Magnetic moments of KMnZrF7 (Cmcm)

The starting structure is that of RbCdZrF7 (Cmcm), with Cd replaced by Mn, and Rb replaced by K.

Method
VASP relaxed the atoms and the lattice in PBE+U, with PBE PAW potentials (F, K_sv, Mn_pv, Zr_sv), a 520 eV cutoff, Gaussian smearing of 0.05 eV, U = 3.9 eV on Mn d and 4×4×3 k-points along the computed cell's own vectors. r2SCAN was run once at that geometry, with no U, from the same starting spins. The spins are collinear and spin–orbit coupling is left out, so no moment has an orbital part. An atom's moment is the part within a sphere round it, so the atoms' moments needn't add up to the cell's. In a test, such moments on V to Ni lay typically 0.2 to 0.4 μB from measured ordered moments. In a test, a search of spin orders like the one below ended with antiparallel spins for three in four known antiferromagnets, and with parallel ones for seven in eight ferromagnets.

Computing times, on virtual CPUs of a shared Intel Xeon server
Method | k-points | Work | Runs | Total CPU time
PBE+U (VASP) | 4×4×3 | 1 cell of 20 atoms, relaxed | 3 | 57 min
r2SCAN (VASP) | 4×4×3 | 1 cell of 20 atoms, fixed geometry | 1 | 63 min
A total includes any relaxation, mostly from another method's geometry, and further runs for band edges, spin states, other properties or references, whose cells and meshes can differ.

The PBE+U formation energy is against the pure elements, each relaxed by the same method but with no U on Mn. It includes the fitted corrections of Wang et al. (2021) that the Materials Project uses: −0.462 eV for each F and −1.668 eV for each Mn. In a test on known compounds, such values lay typically 0.05 eV per atom from measured enthalpies, and over 0.18 in one case of ten. It doesn't show whether the crystal is stable against other compounds.

Structure
The crystal is orthorhombic, Cmcm (No. 63), with a = 6.761 Å, b = 10.984 Å, c = 8.340 Å. These and the sites are of the conventional cell, and the computed one has 20 atoms.

Element | Site | Position | Spin moment in PBE+U (μB) | Spin moment in r2SCAN (μB)
F | 8f | 0, 0.2019, 0.0061 | 0.02 | 0.02
F | 8g | 0.3009, 0.1409, 1/4 | 0.01 | 0.02
F | 8g | 0.1812, 0.3500, 1/4 | 0.02 | 0.02
F | 4c | 0, 0.0052, 1/4 | 0.02 | 0.02
K | 4b | 0, 1/2, 0 | 0.00 | 0.00
Mn | 4c | 0, 0.1920, 3/4 | 4.69 | 4.64
Zr | 4c | 0, 0.1921, 1/4 | 0.02 | 0.02

Results
Net spin moment of the 20-atom cell: PBE+U gives 10.00 μB, r2SCAN gives 10.00 μB
Formation energy: PBE+U gives −3.619 eV/atom
Volume: PBE+U gives 15.48 Å³ per atom

In PBE+U the state given has parallel spins, and a gap at the computed k-points. Its spins started with sizes of 5 μB on Mn. The crystal was first relaxed from a start with parallel spins, and one other pattern of signs was then tried at that geometry. The first state is the one given. The other had antiparallel spins that cancel, and lay within 1 meV per atom of Mn of it, above or below. So small a difference leaves the true order open. The relaxation kept the symmetry of the atoms and their starting spins. Any distortions of under 0.02 Å were then averaged out.